Relaxed structures: Pb7Se6Te

One point defect at a time was put into Pb7Se6Te: Se vacancy (site 2 of 3); Se-on-Pb antisite (site 3 of 4). The perfect cell has 42 atoms. Its lattice was held, and the atoms relaxed.

Pb7Se6Te (R-3m), relaxed in HSE06:
{"group": "R-3m", "cell": {"a": 4.398, "c": 75.411}, "sites": [["Pb", "3b", 0, 0, 0.5], ["Pb", "6c", 0, 0, 0.073], ["Pb", "6c", 0, 0, 0.2135], ["Pb", "6c", 0, 0, 0.3597], ["Se", "6c", 0, 0, 0.1432], ["Se", "6c", 0, 0, 0.2838], ["Se", "6c", 0, 0, 0.4297], ["Te", "3a", 0, 0, 0]]}

Pb7Se6Te (R-3m), relaxed in PBEsol:
{"group": "R-3m", "cell": {"a": 4.349, "c": 74.545}, "sites": [["Pb", "3b", 0, 0, 0.5], ["Pb", "6c", 0, 0, 0.0731], ["Pb", "6c", 0, 0, 0.2135], ["Pb", "6c", 0, 0, 0.3598], ["Se", "6c", 0, 0, 0.1432], ["Se", "6c", 0, 0, 0.2837], ["Se", "6c", 0, 0, 0.4298], ["Te", "3a", 0, 0, 0]]}

A neutral Se vacancy (site 2 of 3) in Pb7Se6Te (R-3m), 42-atom cell, relaxed in HSE06:
41
Lattice="0 7.6175 0 6.597 3.8088 0 -2.199 -1.2696 -25.137" pbc="T T T"
Pb 0 5.08 -23.154
Pb 4.4 5.08 -23.155
Pb 2.2 8.887 -23.154
Se 0 -0.001 -21.43
Se 2.2 3.809 -21.435
Se 4.397 7.618 -21.43
Pb -0.008 2.535 -19.608
Pb 4.4 2.55 -19.609
Pb 2.209 6.344 -19.609
Se -0.003 5.08 -17.863
Se 4.402 5.081 -17.889
Se 2.199 8.884 -17.863
Pb 2.191 3.804 -16.051
Pb 0.008 7.614 -16.054
Pb 4.399 7.627 -16.054
Se 0.039 2.562 -14.309
Se 2.164 6.367 -14.309
Se 4.397 10.117 -14.309
Pb 2.198 1.27 -12.518
Pb 0 5.077 -12.518
Pb 4.396 5.077 -12.464
Se -0.025 0.015 -10.751
Se 4.399 7.589 -10.751
Se 2.226 3.825 -10.748
Pb -0.192 2.429 -8.957
Pb 4.398 2.751 -8.964
Pb 2.382 6.242 -8.964
Se 2.196 1.272 -7.297
Se 0.001 5.074 -7.297
Pb 2.124 3.765 -5.569
Pb 0.074 7.574 -5.568
Pb 4.397 7.703 -5.568
Se 0.029 2.556 -3.831
Se 2.168 6.365 -3.824
Se 4.397 10.122 -3.824
Pb 2.199 1.27 -2.017
Pb 0 5.078 -2.017
Pb 4.398 5.078 -2.005
Te 2.206 3.813 -0.056
Te 6.59 3.812 -0.053
Te 4.397 7.61 -0.053

A neutral Se vacancy (site 2 of 3) in Pb7Se6Te (R-3m), 42-atom cell, relaxed in PBEsol:
41
Lattice="0 7.5321 0 6.523 3.7661 0 -2.1743 -1.2554 -24.8483" pbc="T T T"
Pb -0.006 5.025 -22.901
Pb 4.358 5.027 -22.904
Pb 2.175 8.78 -22.901
Se 2.171 3.764 -21.174
Se 0.002 7.53 -21.167
Se 4.348 7.535 -21.167
Pb 0.002 2.512 -19.396
Pb 4.346 2.516 -19.397
Pb 2.178 6.271 -19.397
Se -0.005 5.024 -17.646
Se 4.354 5.024 -17.647
Se 2.174 8.782 -17.646
Pb 2.17 3.764 -15.88
Pb 0.003 7.531 -15.881
Pb 4.349 7.535 -15.881
Se 0.007 2.515 -14.118
Se 2.171 6.277 -14.121
Se 4.347 10.04 -14.121
Pb 2.173 1.256 -12.377
Pb 0 5.02 -12.377
Pb 4.345 5.019 -12.339
Se 2.148 3.751 -10.585
Se 0.026 7.52 -10.593
Se 4.351 7.56 -10.593
Pb -0.073 2.469 -8.85
Pb 4.35 2.588 -8.855
Pb 2.242 6.239 -8.855
Se 2.171 1.26 -7.196
Se 0.002 5.017 -7.196
Pb -0.037 0.019 -5.524
Pb 2.218 3.791 -5.53
Pb 4.347 7.491 -5.524
Se 0.029 2.527 -3.801
Se 2.145 6.29 -3.791
Se 4.346 10.011 -3.791
Pb 4.353 5.024 -2.056
Pb 2.173 1.257 -2.009
Pb 0.001 5.02 -2.009
Te 2.179 3.769 -0.057
Te 6.517 3.768 -0.052
Te 4.347 7.526 -0.052

A neutral Se vacancy (site 2 of 3) in Pb7Se6Te (R-3m), 42-atom cell, relaxed in r2SCAN:
41
Lattice="0 7.6286 0 6.6066 3.8143 0 -2.2022 -1.2714 -25.1616" pbc="T T T"
Pb -0.001 5.087 -23.173
Pb 4.407 5.087 -23.174
Pb 2.203 8.899 -23.173
Se 0 0 -21.45
Se 2.203 3.815 -21.456
Se 4.404 7.629 -21.45
Pb -0.005 2.54 -19.619
Pb 4.405 2.552 -19.62
Pb 2.21 6.353 -19.62
Se -0.003 5.088 -17.882
Se 4.409 5.088 -17.905
Se 2.202 8.897 -17.882
Pb 2.196 3.811 -16.057
Pb 0.006 7.626 -16.06
Pb 4.405 7.635 -16.06
Se 0.036 2.563 -14.323
Se 2.17 6.375 -14.323
Se 4.403 10.135 -14.323
Pb 2.202 1.272 -12.515
Pb 0 5.085 -12.515
Pb 4.402 5.084 -12.471
Se -0.016 0.01 -10.758
Se 2.22 3.825 -10.754
Se 4.405 7.609 -10.758
Pb -0.185 2.436 -8.951
Pb 4.404 2.746 -8.959
Pb 2.378 6.256 -8.959
Se 2.199 1.275 -7.316
Se 0.001 5.081 -7.316
Pb 2.146 3.782 -5.585
Pb 0.056 7.595 -5.581
Pb 4.404 7.694 -5.581
Se 0.034 2.563 -3.855
Se 2.168 6.376 -3.847
Se 4.404 10.132 -3.847
Pb 2.202 1.272 -2.022
Pb 0 5.086 -2.022
Pb 4.404 5.086 -2.021
Te 2.211 3.819 -0.064
Te 6.599 3.818 -0.062
Te 4.404 7.62 -0.062

A neutral Se-on-Pb antisite (site 3 of 4) in Pb7Se6Te (R-3m), 42-atom cell, spin-polarized, relaxed in HSE06:
42
Lattice="0 7.6175 0 6.597 3.8088 0 -2.199 -1.2696 -25.137" pbc="T T T"
Pb 2.212 1.277 -23.11
Pb 0.023 5.087 -23.117
Pb 4.417 5.094 -23.117
Se 0.056 0.032 -21.443
Se 2.251 3.844 -21.439
Se 4.454 7.645 -21.439
Pb -0.009 2.54 -19.597
Pb 4.395 2.537 -19.593
Pb 2.195 6.34 -19.597
Se 2.241 1.294 -17.907
Se 0.033 5.1 -17.914
Se 4.433 5.096 -17.914
Pb -0.048 -0.028 -16.072
Pb 2.175 3.776 -16.061
Pb 4.357 7.614 -16.061
Se 0.026 2.54 -14.357
Se 4.404 2.543 -14.424
Se 2.213 6.369 -14.357
Pb 2.08 1.201 -12.528
Pb 4.339 5.028 -12.525
Pb -0.073 5.052 -12.525
Se 2.111 3.868 -10.874
Se 4.405 7.512 -10.874
Se 0.02 0.012 -10.819
Pb -0.161 2.526 -9.109
Pb 2.107 6.215 -9.109
Se 3.972 2.293 -8.766
Se 2.38 1.374 -7.407
Se 0.093 5.059 -7.236
Se 4.428 5.168 -7.236
Pb -0.144 -0.083 -5.481
Pb 2.171 3.949 -5.477
Pb 4.506 7.523 -5.477
Se 0.068 2.572 -3.769
Se 4.52 2.61 -3.756
Se 2.261 6.391 -3.769
Pb 0.03 5.09 -1.959
Pb 4.423 5.099 -1.959
Pb 2.204 1.273 -1.921
Te 0.067 0.039 -0.031
Te 2.267 3.835 -0.024
Te 4.455 7.663 -0.024

A neutral Se-on-Pb antisite (site 3 of 4) in Pb7Se6Te (R-3m), 42-atom cell, spin-polarized, relaxed in PBEsol (doubtful):
42
Lattice="0 7.5321 0 6.523 3.7661 0 -2.1743 -1.2554 -24.8483" pbc="T T T"
Pb 2.19 1.265 -22.857
Pb 0.019 5.027 -22.863
Pb 4.363 5.035 -22.863
Se 0.028 0.016 -21.167
Se 2.201 3.784 -21.168
Se 4.378 7.547 -21.168
Pb -0.003 2.513 -19.368
Pb 4.348 2.51 -19.365
Pb 2.175 6.273 -19.368
Se 2.175 1.256 -17.662
Se 0.005 5.032 -17.668
Se 4.36 5.02 -17.668
Pb -0.036 -0.021 -15.865
Pb 2.159 3.745 -15.863
Pb 4.323 7.53 -15.863
Se -0.003 2.506 -14.151
Se 4.302 2.484 -14.19
Se 2.168 6.276 -14.151
Pb 2.079 1.2 -12.352
Pb -0.043 5.012 -12.36
Pb 4.319 4.989 -12.36
Se 2.098 3.79 -10.712
Se 4.331 7.454 -10.712
Se -0.076 -0.044 -10.603
Pb -0.088 2.509 -8.997
Pb 2.129 6.201 -8.997
Se 4.102 2.368 -8.762
Se 2.433 1.405 -7.402
Se 0.057 5.012 -7.177
Se 4.369 5.075 -7.177
Pb -0.091 -0.053 -5.459
Pb 2.158 3.855 -5.488
Pb 4.418 7.473 -5.488
Se 0.048 2.536 -3.746
Se 4.456 2.573 -3.735
Se 2.22 6.306 -3.746
Pb 2.181 1.259 -1.96
Pb 0.031 5.032 -1.979
Pb 4.373 5.043 -1.979
Te 0.049 0.028 -0.034
Te 2.225 3.781 -0.025
Te 4.387 7.569 -0.025

A neutral Se-on-Pb antisite (site 3 of 4) in Pb7Se6Te (R-3m), 42-atom cell, spin-polarized, relaxed in r2SCAN:
42
Lattice="0 7.6286 0 6.6066 3.8143 0 -2.2022 -1.2714 -25.1616" pbc="T T T"
Pb 2.217 1.28 -23.128
Pb 0.024 5.095 -23.137
Pb 4.425 5.102 -23.137
Se 0.058 0.033 -21.459
Se 2.256 3.85 -21.457
Se 4.462 7.657 -21.457
Pb -0.009 2.543 -19.612
Pb 4.4 2.54 -19.609
Pb 2.197 6.349 -19.612
Se 2.242 1.294 -17.923
Se 0.031 5.107 -17.93
Se 4.439 5.102 -17.93
Pb -0.049 -0.028 -16.084
Pb 2.172 3.781 -16.074
Pb 4.361 7.619 -16.074
Se 0.024 2.541 -14.371
Se 4.401 2.541 -14.441
Se 2.212 6.379 -14.371
Pb 2.081 1.201 -12.53
Pb 4.341 5.025 -12.537
Pb -0.084 5.061 -12.537
Se 2.102 3.879 -10.898
Se 4.41 7.509 -10.898
Se 0.005 0.003 -10.817
Pb -0.157 2.529 -9.117
Pb 2.112 6.228 -9.117
Se 3.971 2.293 -8.756
Se 2.362 1.364 -7.398
Se 0.11 5.062 -7.242
Se 4.439 5.193 -7.242
Pb -0.13 -0.075 -5.503
Pb 2.186 3.947 -5.486
Pb 4.511 7.548 -5.486
Se 0.076 2.576 -3.781
Se 4.536 2.619 -3.767
Se 2.269 6.407 -3.781
Pb 0.036 5.099 -1.967
Pb 4.434 5.11 -1.967
Pb 2.211 1.277 -1.933
Te 0.07 0.041 -0.034
Te 2.275 3.844 -0.026
Te 4.467 7.677 -0.026
